Magnetic moments of Cu2VOF4 (Cmcm)

The starting structure is that of Li2VOF4 (Cmcm), with Li replaced by Cu.

Method
VASP relaxed the atoms and the lattice in PBE+U, with PBE PAW potentials (O, F, V_pv, Cu), a 520 eV cutoff, Gaussian smearing of 0.05 eV, U = 3.25 eV on V d and 6×6×2 k-points along the computed cell's own vectors. r2SCAN was run once at that geometry, with no U, from the same starting spins. The spins are collinear and spin–orbit coupling is left out, so no moment has an orbital part. An atom's moment is the part within a sphere round it, so the atoms' moments needn't add up to the cell's. In a test, such moments on V to Ni lay typically 0.2 to 0.4 μB from measured ordered moments. In a test, a search of spin orders like the one below ended with antiparallel spins for three in four known antiferromagnets, and with parallel ones for seven in eight ferromagnets.

Computing times, on virtual CPUs of a shared server
Method | k-points | Work | Runs | Total CPU time
PBE+U (VASP) | 6×6×2 | 1 cell of 16 atoms, relaxed | 9 | 6.2 h
r2SCAN (VASP) | 6×6×2 | 1 cell of 16 atoms, fixed geometry | 1 | 1.7 h
A total includes any relaxation, mostly from another method's geometry, and further runs for band edges, spin states, other properties or references, whose cells and meshes can differ.

In a metal, r2SCAN tends to overstate moments. The PBE+U formation energy is against the pure elements, each relaxed by the same method but with no U on V. It includes the fitted corrections of Wang et al. (2021) that the Materials Project uses: −0.687 eV for each O, −0.462 eV for each F and −1.700 eV for each V. In a test on known compounds, such values lay typically 0.05 eV per atom from measured enthalpies, and over 0.18 in one case of ten. It doesn't show whether the crystal is stable against other compounds.

Structure
The crystal is orthorhombic, Cmcm (No. 63), with a = 4.028 Å, b = 10.694 Å, c = 10.036 Å. These and the sites are of the conventional cell, and the computed one has 16 atoms.

Element | Site | Position | Spin moment in PBE+U (μB) | Spin moment in r2SCAN (μB)
O | 4c | 0, 0.2419, 1/4 | −0.13 | −0.14
F | 8f | 0, 0.6565, 0.0976 | −0.05 | −0.04
F | 8f | 0, 0.0833, 0.6097 | −0.01 | −0.01
V | 4c | 0, 0.2116, 3/4 | 1.90 | 1.91
Cu | 8f | 0, 0.1375, 0.0857 | −0.38 | −0.40

Results
Net spin moment of the 16-atom cell: PBE+U gives 2.00 μB, r2SCAN gives 2.00 μB
Formation energy: PBE+U gives −2.094 eV/atom
Volume: PBE+U gives 13.51 Å³ per atom

In PBE+U the state given has antiparallel spins that don't cancel, and no gap or one of under 0.1 eV. Its spins started with sizes of 3 μB on V and 1 μB on Cu. The crystal was first relaxed from a start with parallel spins, and two other patterns of signs were then tried at that geometry. The lower lay 11 meV per atom of Cu or V below the first state, so it was relaxed in its turn and is the one given. The first had parallel spins, with a net moment of 6.00 μB for this cell. An order that wasn't tried may lie lower. The relaxation kept the symmetry of the atoms and their starting spins. Any distortions of under 0.02 Å were then averaged out.